Magnetic moments of VGaO2F2 (C2/c)

The starting structure is that of SbFeO2F2 (C2/c), with Sb replaced by V, and Fe replaced by Ga.

VASP relaxed the atoms and the lattice in PBE+U, with PBE PAW potentials (O, F, V_pv, Ga_d), a 520 eV cutoff, Gaussian smearing of 0.05 eV, U = 3.25 eV on V d and 5×5×4 k-points along the computed cell's own vectors. r2SCAN was run once at that geometry, with no U, from the same starting spins. The spins are collinear and spin–orbit coupling is left out, so no moment has an orbital part. An atom's moment is the part within a sphere round it, so the atoms' moments needn't add up to the cell's. In a test, such moments on V to Ni lay typically 0.2 to 0.4 μB from measured ordered moments. In a test, a search of spin orders like the one below ended with antiparallel spins for three in four known antiferromagnets, and with parallel ones for seven in eight ferromagnets.

Computing times, on virtual CPUs of a shared server
Method | k-points | Work | Runs | Total CPU time
PBE+U (VASP) | 5×5×4 | 1 cell of 12 atoms, relaxed | 7 | 5.4 h
r2SCAN (VASP) | 5×5×4 | 1 cell of 12 atoms, fixed geometry | 1 | 57 min
A total includes any relaxation, mostly from another method's geometry, and further runs for band edges, spin states, other properties or references, whose cells and meshes can differ.

A machine-learned potential finds that the relaxed structure, once disturbed, distorts and gains about 45 meV per atom or more. The atoms moved far, or the cell changed much in shape, as it relaxed. So its bonds may not be those of the starting structure. The PBE+U formation energy is against the pure elements, each relaxed by the same method but with no U on V. It includes the fitted corrections of Wang et al. (2021) that the Materials Project uses: −0.687 eV for each O, −0.462 eV for each F and −1.700 eV for each V. In a test on known compounds, such values lay typically 0.05 eV per atom from measured enthalpies, and over 0.18 in one case of ten. It doesn't show whether the crystal is stable against other compounds.

The crystal is monoclinic (C2/c). Its 12-atom cell in POSCAR format:
VGaO2F2
1.0
5.2912 -2.5457 0.3711
5.2912 2.5457 0.3711
-0.8344 0 5.5839
O F V Ga
4 4 2 2
Direct
0.0238 0.1832 0.9642
0.8168 0.9762 0.5358
0.9762 0.8168 0.0358
0.1832 0.0238 0.4642
0.7291 0.5863 0.281
0.4137 0.2709 0.219
0.2709 0.4137 0.719
0.5863 0.7291 0.781
0.8578 0.1422 0.25
0.1422 0.8578 0.75
0 0.5 0
0.5 0 0.5

Spin moments in μB, in the same order of atoms:
PBE+U: −0.02 −0.02 −0.02 −0.02 0.00 0.00 0.00 0.00 1.90 1.90 0.02 0.02
r2SCAN: −0.02 −0.02 −0.02 −0.02 0.00 0.00 0.00 0.00 1.87 1.87 0.03 0.03

Property | Method and value
Net spin moment of the 12-atom cell | PBE+U gives 4.00 μB, r2SCAN gives 4.00 μB
Formation energy | PBE+U gives −2.575 eV/atom
Volume | PBE+U gives 12.67 Å³ per atom

In PBE+U the state given has parallel spins, and a gap at the computed k-points. Its spins started with sizes of 3 μB on V. The crystal was first relaxed from a start with parallel spins, and two other patterns of signs were then tried at that geometry. The first state is the one given. The nearest other had antiparallel spins that cancel, and lay within 1 meV per atom of V of it, above or below. So small a difference leaves the true order open. The relaxation kept the symmetry of the atoms and their starting spins. Any distortions of under 0.02 Å were then averaged out.